Relaxed structures: K2TiF6

In K2TiF6, a fraction x of the K atoms was replaced by Tl. Every composition used one cell of 9 atoms with 2 of these sites, and the atoms and the lattice relaxed.

KTlTiF6 (P3m1), relaxed in PBEsol:
{"group": "P3m1", "cell": {"a": 5.817, "c": 4.732}, "sites": [["F", "3d", 0.1537, 0.3074, 0.2212], ["F", "3d", 0.3096, 0.1548, 0.7777], ["K", "1c", "2/3", "1/3", 0.3062], ["Ti", "1a", 0, 0, 0.9986], ["Tl", "1b", "1/3", "2/3", 0.6985]]}

Tl2TiF6 (P-3m1), relaxed in PBEsol:
{"group": "P-3m1", "cell": {"a": 5.886, "c": 4.806}, "sites": [["F", "6i", 0.1523, 0.3047, 0.219], ["Ti", "1a", 0, 0, 0], ["Tl", "2d", "1/3", "2/3", 0.6895]]}
